Computed properties of SrAg2O2 (I41/amd)

This crystal was derived from BaAg2O2 (I41/amd) by replacing Ba by Sr.

How was it computed?
The geometry is from PBEsol (GPAW, 800 eV cutoff) under symmetry constraints. Values from the machine-learned potential MACE-MPA-0 follow a separate relaxation.

Computing times, on virtual CPUs of a shared server
Method | k-points | One run
PBEsol (GPAW) | 6×6×6 | 2.2 min on 6 CPUs
MACE-MPA-0 | n/a | under 1 s on 1 CPU
One run is the wall time to compute the 10-atom cell from scratch, at fixed geometry with those k-points, plus any analysis of its bands, orbitals and charges, which differs between methods.

A machine-learned potential finds that this structure, once disturbed, distorts and gains at least 13 meV per atom.

Where are the atoms?
The crystal is tetragonal (I41/amd). Its primitive cell in POSCAR format:
SrAg2O2
1.0
-1.7591 6.3233 0
-6.5633 0.0362 0
4.1612 -3.1797 3.9562
O Ag Sr
4 4 2
Direct
0.0206 0.5206 0.5
0.2706 0.2706 0
0.7294 0.7294 0
0.4794 0.9794 0.5
0.375 0.125 0.25
0.875 0.125 0.25
0.875 0.625 0.75
0.875 0.125 0.75
0.5 0.5 0
0.25 0.75 0.5

Sr has 6 O at 2.40 to 2.81 Å.

What does the calculation predict?
Property | PBEsol | MACE-MPA-0
Band gap (eV) | 1.51 | n/a
Formation energy (eV/atom) | −1.158 | −1.257
Volume per atom (Å³) | 16.39 | 17.61
Harmonic-mean electron mass (m_e) | 0.991 | n/a
Harmonic-mean hole mass (m_e) | 0.47 | n/a

In PBEsol the gap is direct; the valence edge is mainly Ag d and O p.

What is known of its stability?
At 0 K, MACE-MPA-0 finds it unstable against strain.